Relaxed structures: CaCdBr4

Sheets with different numbers of (100) layers were taken from layered CaCdBr4, stacked as in the bulk. Indices refer to the conventional cell of the ordered crystal (P2/m). On the hexagonal axes of the simpler crystal in which Ca and Cd aren't told apart, (100) is of the type {0001}. Each sheet stands free in vacuum, and its atoms and in-plane lattice relaxed.

A sheet of CaCdBr4 (P2/m), 1 layer, relaxed in PBE+D3(BJ):
6
Lattice="7.0617 0 0 0 4.0977 0 0 0 16.221" pbc="T T F"
Br 2.304 0 6.496
Br 5.959 2.049 6.523
Cd 0 0 8.111
Ca 3.531 2.049 8.111
Br 4.758 0 9.725
Br 1.103 2.049 9.698

A sheet of CaCdBr4 (P2/m), 2 layers, relaxed in PBE+D3(BJ):
12
Lattice="7.0648 0 0 0 4.0971 0 0 0 22.5234" pbc="T T F"
Br 2.307 0 6.483
Br 5.96 2.049 6.513
Cd 0.001 0 8.099
Ca 3.532 2.049 8.097
Br 4.756 0 9.71
Br 1.104 2.049 9.672
Br 2.271 0 12.814
Br 5.923 2.049 12.851
Cd 7.026 0 14.424
Ca 3.495 2.049 14.426
Br 4.72 0 16.04
Br 1.067 2.049 16.01

A sheet of CaCdBr4 (P2/m), 3 layers, relaxed in PBE+D3(BJ):
18
Lattice="7.0672 0 0 0 4.0973 0 0 0 28.8257" pbc="T T F"
Br 2.307 0 6.486
Br 5.962 2.049 6.516
Cd 0.001 0 8.101
Ca 3.533 2.049 8.1
Br 4.758 0 9.711
Br 1.104 2.049 9.674
Br 2.274 0 12.802
Br 5.924 2.049 12.842
Cd 7.029 0 14.413
Ca 3.496 2.049 14.413
Br 4.717 0 16.024
Br 1.068 2.049 15.983
Br 2.233 0 19.114
Br 5.887 2.049 19.152
Cd 6.991 0 20.725
Ca 3.458 2.049 20.726
Br 4.684 0 22.339
Br 1.03 2.049 22.31
